Cr2Ru5Rh5 (Pmmm)

Cr2Ru5Rh5 was modelled from CrRh5 (P4/mmm) by making a 1 + 1 superlattice of Rh and Ru (110) planes ({100} on the underlying cubic axes).

Structure relaxed by r2SCAN in the program VASP. Relaxed separately: PBEsol (VASP).

Computing times, on virtual CPUs of a shared Intel Xeon server
Method | k-points | One run
r2SCAN (VASP) | 8×8×3 | not given
r2SCAN (GPAW) | 8×8×3 | 11 min on 8 CPUs
PBEsol (VASP) | 8×8×3 | not given
TASK (VASP) | 8×8×3 | not given
LAK (VASP) | 8×8×3 | not given
One run is the wall time to compute the 12-atom cell from scratch, at fixed geometry with those k-points, plus any analysis of its bands, orbitals and charges, which differs between methods.

The properties listed below are for a state with no moment on Cr. The density of states is a broadened average over interpolated bands, and can be 20% or more from the value at the Fermi level itself. The k-mesh alone can make changes of about 3% in the density of states, so its trend here is hardly resolved.

The crystal is orthorhombic (Pmmm). Its primitive cell in fractional coordinates:
a, b, c = 3.766, 3.802, 11.152 Å; α, β, γ = 90°, 90°, 90°
Cr 0 0 0
Cr 0.5 0.5 0
Ru 0.5 0 0.5
Ru 0 0 0.6695
Ru 0 0 0.3305
Ru 0.5 0 0.8477
Ru 0.5 0 0.1523
Rh 0 0.5 0.5
Rh 0.5 0.5 0.6682
Rh 0.5 0.5 0.3318
Rh 0 0.5 0.8412
Rh 0 0.5 0.1588

Property | r2SCAN | PBEsol
Formation energy (eV/atom) | 0.102 | 0.043
Volume per atom (Å³) | 13.31 | 13.08
Density of states within 0.4 eV of E_F (states/eV per atom) | 1.10 | 1.13

It has no band gap in r2SCAN, and the states at the Fermi level are mainly Ru d and Rh d. The machine-learned potential SevenNet-0 has no result, as it relaxes the crystal to another structure.

In r2SCAN it is unstable against its elements.